Relaxed structures: Ta3P5

Biaxial strain was applied to Ta3P5 in the (010) plane. Positive strain is tensile. The atoms and the rest of the lattice relaxed, so that the only stress is the imposed one.

Ta3P5 (Cmcm), relaxed in r2SCAN (our DFT code):
{"group": "Cmcm", "cell": {"a": 4.925, "b": 11.399, "c": 10.783}, "sites": [["P", "4c", 0, 0.2623, 0.25], ["P", "8f", 0, 0.0365, 0.6485], ["P", "8f", 0, 0.3615, 0.555], ["Ta", "4c", 0, 0.2363, 0.75], ["Ta", "8f", 0, 0.1618, 0.0456]]}

Ta3P5 (Cmcm), relaxed in TM (VASP):
{"group": "Cmcm", "cell": {"a": 4.848, "b": 11.229, "c": 10.405}, "sites": [["P", "4c", 0, 0.2866, 0.25], ["P", "8f", 0, 0.0342, 0.6465], ["P", "8f", 0, 0.3778, 0.5547], ["Ta", "4c", 0, 0.2426, 0.75], ["Ta", "8f", 0, 0.1723, 0.0483]]}

Ta3P5 (Cmcm), relaxed in HSE06 (our DFT code):
{"group": "Cmcm", "cell": {"a": 4.893, "b": 11.268, "c": 10.71}, "sites": [["P", "4c", 0, 0.2659, 0.25], ["P", "8f", 0, 0.0358, 0.6491], ["P", "8f", 0, 0.367, 0.5533], ["Ta", "4c", 0, 0.2391, 0.75], ["Ta", "8f", 0, 0.1635, 0.0455]]}

Ta3P5 (Cmcm), relaxed in HISS+SOC (our DFT code):
{"group": "Cmcm", "cell": {"a": 4.883, "b": 11.251, "c": 10.709}, "sites": [["P", "4c", 0, 0.2616, 0.25], ["P", "8f", 0, 0.036, 0.6507], ["P", "8f", 0, 0.3656, 0.5525], ["Ta", "4c", 0, 0.2402, 0.75], ["Ta", "8f", 0, 0.1622, 0.0445]]}

Ta3P5 (Cmcm), -1.5% biaxial strain in the (010) plane, relaxed in r2SCAN (our DFT code):
{"group": "Cmcm", "cell": {"a": 4.851, "b": 11.516, "c": 10.618}, "sites": [["P", "4c", 0, 0.2695, 0.25], ["P", "8f", 0, 0.0353, 0.6482], ["P", "8f", 0, 0.3631, 0.5549], ["Ta", "4c", 0, 0.2364, 0.75], ["Ta", "8f", 0, 0.1642, 0.0467]]}

Ta3P5 (Cmcm), -1.5% biaxial strain in the (010) plane, relaxed in PBEsol (our DFT code) (doubtful: this method may have relaxed the cell to another structure than the given one):
{"group": "Cmcm", "cell": {"a": 4.817, "b": 10.735, "c": 10.435}, "sites": [["P", "4c", 0, 0.28, 0.25], ["P", "8f", 0, 0.034, 0.6468], ["P", "8f", 0, 0.394, 0.5483], ["Ta", "4c", 0, 0.2482, 0.75], ["Ta", "8f", 0, 0.1745, 0.0451]]}

Ta3P5 (Cmcm), -1.5% biaxial strain in the (010) plane, relaxed in TM (VASP):
{"group": "Cmcm", "cell": {"a": 4.775, "b": 11.408, "c": 10.241}, "sites": [["P", "4c", 0, 0.2943, 0.25], ["P", "8f", 0, 0.0339, 0.6445], ["P", "8f", 0, 0.377, 0.5559], ["Ta", "4c", 0, 0.2421, 0.75], ["Ta", "8f", 0, 0.1738, 0.051]]}

Ta3P5 (Cmcm), -1.5% biaxial strain in the (010) plane, relaxed in HSE06 (our DFT code):
{"group": "Cmcm", "cell": {"a": 4.82, "b": 11.376, "c": 10.553}, "sites": [["P", "4c", 0, 0.2736, 0.25], ["P", "8f", 0, 0.0353, 0.6492], ["P", "8f", 0, 0.3693, 0.5525], ["Ta", "4c", 0, 0.2419, 0.75], ["Ta", "8f", 0, 0.1658, 0.0466]]}

Ta3P5 (Cmcm), -1.5% biaxial strain in the (010) plane, relaxed in HISS+SOC (our DFT code):
{"group": "Cmcm", "cell": {"a": 4.809, "b": 11.355, "c": 10.549}, "sites": [["P", "4c", 0, 0.269, 0.25], ["P", "8f", 0, 0.0354, 0.6513], ["P", "8f", 0, 0.3686, 0.5508], ["Ta", "4c", 0, 0.2452, 0.75], ["Ta", "8f", 0, 0.1651, 0.0454]]}

Ta3P5 (Cmcm), +1.5% biaxial strain in the (010) plane, relaxed in r2SCAN (our DFT code):
{"group": "Cmcm", "cell": {"a": 4.999, "b": 11.296, "c": 10.942}, "sites": [["P", "4c", 0, 0.2573, 0.25], ["P", "8f", 0, 0.0376, 0.6482], ["P", "8f", 0, 0.3603, 0.5558], ["Ta", "4c", 0, 0.2356, 0.75], ["Ta", "8f", 0, 0.1601, 0.0452]]}

Ta3P5 (Cmcm), +1.5% biaxial strain in the (010) plane, relaxed in PBEsol (our DFT code) (doubtful: this method may have relaxed the cell to another structure than the given one):
{"group": "Cmcm", "cell": {"a": 4.964, "b": 10.435, "c": 10.752}, "sites": [["P", "4c", 0, 0.2696, 0.25], ["P", "8f", 0, 0.0372, 0.6495], ["P", "8f", 0, 0.3933, 0.5481], ["Ta", "4c", 0, 0.2528, 0.75], ["Ta", "8f", 0, 0.1714, 0.0447]]}

Ta3P5 (Cmcm), +1.5% biaxial strain in the (010) plane, relaxed in TM (VASP) (doubtful: this method may have relaxed the cell to another structure than the given one):
{"group": "Cmcm", "cell": {"a": 4.92, "b": 10.576, "c": 10.553}, "sites": [["P", "4c", 0, 0.2777, 0.25], ["P", "8f", 0, 0.0349, 0.649], ["P", "8f", 0, 0.395, 0.5486], ["Ta", "4c", 0, 0.2511, 0.75], ["Ta", "8f", 0, 0.1738, 0.0443]]}

Ta3P5 (Cmcm), +1.5% biaxial strain in the (010) plane, relaxed in HSE06 (our DFT code):
{"group": "Cmcm", "cell": {"a": 4.967, "b": 11.168, "c": 10.874}, "sites": [["P", "4c", 0, 0.2596, 0.25], ["P", "8f", 0, 0.0373, 0.6491], ["P", "8f", 0, 0.3654, 0.5536], ["Ta", "4c", 0, 0.239, 0.75], ["Ta", "8f", 0, 0.1614, 0.045]]}

Ta3P5 (Cmcm), +1.5% biaxial strain in the (010) plane, relaxed in HISS+SOC (our DFT code):
{"group": "Cmcm", "cell": {"a": 4.956, "b": 11.181, "c": 10.87}, "sites": [["P", "4c", 0, 0.2572, 0.25], ["P", "8f", 0, 0.0368, 0.6493], ["P", "8f", 0, 0.3628, 0.5549], ["Ta", "4c", 0, 0.2364, 0.75], ["Ta", "8f", 0, 0.1601, 0.044]]}

Ta3P5 (Cmcm), +3% biaxial strain in the (010) plane, relaxed in r2SCAN (our DFT code):
{"group": "Cmcm", "cell": {"a": 5.073, "b": 11.208, "c": 11.103}, "sites": [["P", "4c", 0, 0.2542, 0.25], ["P", "8f", 0, 0.0384, 0.6466], ["P", "8f", 0, 0.3588, 0.5577], ["Ta", "4c", 0, 0.2333, 0.75], ["Ta", "8f", 0, 0.1592, 0.045]]}

Ta3P5 (Cmcm), +3% biaxial strain in the (010) plane, relaxed in PBEsol (our DFT code) (doubtful: it relaxed to a cell whose proportions differ from the given one's by over 8%):
{"group": "Cmcm", "cell": {"a": 5.037, "b": 10.295, "c": 10.911}, "sites": [["P", "4c", 0, 0.2666, 0.25], ["P", "8f", 0, 0.0394, 0.65], ["P", "8f", 0, 0.393, 0.5481], ["Ta", "4c", 0, 0.2551, 0.75], ["Ta", "8f", 0, 0.1697, 0.0454]]}

Ta3P5 (Cmcm), +3% biaxial strain in the (010) plane, relaxed in TM (VASP) (doubtful: this method may have relaxed the cell to another structure than the given one):
{"group": "Cmcm", "cell": {"a": 4.993, "b": 10.432, "c": 10.708}, "sites": [["P", "4c", 0, 0.2736, 0.25], ["P", "8f", 0, 0.0366, 0.6502], ["P", "8f", 0, 0.3947, 0.5487], ["Ta", "4c", 0, 0.2537, 0.75], ["Ta", "8f", 0, 0.1724, 0.0443]]}

Ta3P5 (Cmcm), +3% biaxial strain in the (010) plane, relaxed in HSE06 (our DFT code):
{"group": "Cmcm", "cell": {"a": 5.04, "b": 11.078, "c": 11.035}, "sites": [["P", "4c", 0, 0.2556, 0.25], ["P", "8f", 0, 0.0381, 0.6479], ["P", "8f", 0, 0.3638, 0.5557], ["Ta", "4c", 0, 0.2367, 0.75], ["Ta", "8f", 0, 0.1601, 0.0447]]}

Ta3P5 (Cmcm), +3% biaxial strain in the (010) plane, relaxed in HISS+SOC (our DFT code):
{"group": "Cmcm", "cell": {"a": 5.029, "b": 11.125, "c": 11.031}, "sites": [["P", "4c", 0, 0.2535, 0.25], ["P", "8f", 0, 0.0374, 0.6476], ["P", "8f", 0, 0.3602, 0.5574], ["Ta", "4c", 0, 0.2327, 0.75], ["Ta", "8f", 0, 0.159, 0.0436]]}

Ta3P5 (Cmcm), +3% biaxial strain in the (010) plane, other dimensions held, relaxed in r2SCAN (our DFT code):
{"group": "Cmcm", "cell": {"a": 5.073, "b": 11.399, "c": 11.103}, "sites": [["P", "4c", 0, 0.2543, 0.25], ["P", "8f", 0, 0.0374, 0.645], ["P", "8f", 0, 0.3548, 0.5594], ["Ta", "4c", 0, 0.2284, 0.75], ["Ta", "8f", 0, 0.1593, 0.0448]]}

Ta3P5 (Cmcm), +3% biaxial strain in the (010) plane, other dimensions held, relaxed in PBEsol (our DFT code) (doubtful: this method may have relaxed the cell to another structure than the given one):
{"group": "Cmcm", "cell": {"a": 5.037, "b": 10.577, "c": 10.911}, "sites": [["P", "4c", 0, 0.2624, 0.25], ["P", "8f", 0, 0.038, 0.6493], ["P", "8f", 0, 0.3874, 0.549], ["Ta", "4c", 0, 0.2499, 0.75], ["Ta", "8f", 0, 0.1688, 0.045]]}

Ta3P5 (Cmcm), +3% biaxial strain in the (010) plane, other dimensions held, relaxed in TM (VASP):
{"group": "Cmcm", "cell": {"a": 4.993, "b": 11.23, "c": 10.708}, "sites": [["P", "4c", 0, 0.2701, 0.25], ["P", "8f", 0, 0.0351, 0.6478], ["P", "8f", 0, 0.3693, 0.5554], ["Ta", "4c", 0, 0.2381, 0.75], ["Ta", "8f", 0, 0.1665, 0.0454]]}

Ta3P5 (Cmcm), +3% biaxial strain in the (010) plane, other dimensions held, relaxed in HSE06 (our DFT code):
{"group": "Cmcm", "cell": {"a": 5.04, "b": 11.269, "c": 11.035}, "sites": [["P", "4c", 0, 0.2558, 0.25], ["P", "8f", 0, 0.0371, 0.6463], ["P", "8f", 0, 0.3593, 0.5575], ["Ta", "4c", 0, 0.2313, 0.75], ["Ta", "8f", 0, 0.16, 0.0443]]}

Ta3P5 (Cmcm), +3% biaxial strain in the (010) plane, other dimensions held, relaxed in HISS+SOC (our DFT code):
{"group": "Cmcm", "cell": {"a": 5.029, "b": 11.245, "c": 11.031}, "sites": [["P", "4c", 0, 0.253, 0.25], ["P", "8f", 0, 0.0366, 0.6469], ["P", "8f", 0, 0.3573, 0.5586], ["Ta", "4c", 0, 0.2295, 0.75], ["Ta", "8f", 0, 0.1588, 0.043]]}
